Relaxed structures: CoAu2Cu

Biaxial strain was applied to CoAu2Cu in the (100) plane. Positive strain is tensile. Indices refer to the conventional cell of the ordered crystal (C2/m). On the hexagonal axes of the simpler crystal in which Co and Cu aren't told apart, (100) is of the type {0001}. The atoms and the rest of the lattice relaxed, so that the only stress is the imposed one.

CoAu2Cu (C2/m), -1% biaxial strain in the (100) plane, spin-polarized, relaxed in PBEsol (VASP):
{"group": "C2/m", "cell": {"a": 8.726, "b": 2.714, "c": 4.849, "beta": 99.68}, "sites": [["Au", "4i", 0.2482, 0, 0.2483], ["Co", "2b", 0, 0.5, 0], ["Cu", "2c", 0, 0, 0.5]]}

CoAu2Cu (C2/m), +1% biaxial strain in the (100) plane, spin-polarized, relaxed in PBEsol (VASP):
{"group": "C2/m", "cell": {"a": 8.579, "b": 2.769, "c": 4.947, "beta": 100.16}, "sites": [["Au", "4i", 0.2485, 0, 0.2481], ["Co", "2b", 0, 0.5, 0], ["Cu", "2c", 0, 0, 0.5]]}

CoAu2Cu (C2/m), +2% biaxial strain in the (100) plane, spin-polarized, relaxed in PBEsol (VASP):
{"group": "C2/m", "cell": {"a": 8.505, "b": 2.796, "c": 4.996, "beta": 100.36}, "sites": [["Au", "4i", 0.2486, 0, 0.248], ["Co", "2b", 0, 0.5, 0], ["Cu", "2c", 0, 0, 0.5]]}

CoAu2Cu (C2/m), +2% biaxial strain in the (100) plane, other dimensions held, spin-polarized, relaxed in PBEsol (VASP):
{"group": "C2/m", "cell": {"a": 8.657, "b": 2.796, "c": 4.996, "beta": 100.13}, "sites": [["Au", "4i", 0.2482, 0, 0.2479], ["Co", "2b", 0, 0.5, 0], ["Cu", "2c", 0, 0, 0.5]]}
